TiAlC2 (P4/mmm)

This crystal was modelled from HfZrC2 (P4/mmm; itself made from HfC by substitution) by replacing Hf by Ti, then replacing Zr by Al.

The geometry is from PBEsol (VASP, 520 eV cutoff) under symmetry constraints. Values from the machine-learned potential PET-OMAD-S, r2SCAN (our DFT code) and PBE (our DFT code) follow a separate relaxation.

Computing times, on virtual CPUs of a shared Intel Xeon (Granite Rapids) server
Method | k-points | One run
PBEsol (VASP) | 11×11×8 | not given
PBE (our DFT code) | 11×11×8 | 18 s on 1 CPU
r2SCAN (our DFT code) | 11×11×8 | 12 s on 1 CPU
PET-OMAD-S | n/a | under 1 s on 1 CPU
One run is the wall time to compute the 4-atom cell from scratch, at fixed geometry with those k-points, plus any analysis of its bands, orbitals and charges, which differs between methods.

The density of states is a broadened average over interpolated bands, and can be 20% or more from the value at the Fermi level itself. The formation energy's elemental references include diamond-cubic C.

The crystal is tetragonal (P4/mmm). Its primitive cell in POSCAR format:
TiAlC2
1.0
3.0234 0 0
0 3.0234 0
0 0 4.3018
C Al Ti
2 1 1
Direct
0 0 0.5
0.5 0.5 0
0.5 0.5 0.5
0 0 0

Property | Method and value
Formation energy (eV/atom) | PBEsol gives −0.104, PET-OMAD-S gives −0.118, r2SCAN gives −0.206, PBE gives −0.104
Volume per atom (Å³) | PBEsol gives 9.83, PET-OMAD-S gives 9.83, r2SCAN gives 9.97, PBE gives 10.06
Bulk modulus (GPa) | PBEsol gives 225, PET-OMAD-S gives 255, r2SCAN gives 227, PBE gives 214
Density of states at E_F (states/eV per atom) | PBEsol gives 0.52, r2SCAN gives 0.52, PBE gives 0.53
Shear modulus (GPa) | PBEsol gives 115, PET-OMAD-S gives 83, r2SCAN gives 119, PBE gives 110
Debye temperature from elasticity (K) | PBEsol gives 811, PET-OMAD-S gives 698, r2SCAN gives 829, PBE gives 797

It has no band gap in PBEsol, and the states at the Fermi level are mainly C p and Ti d.

At 0 K, PBEsol finds no imaginary vibration at the zone centre, though PET-OMAD-S finds it unstable, with imaginary vibration in a supercell of 32 atoms (down to 68i cm⁻¹).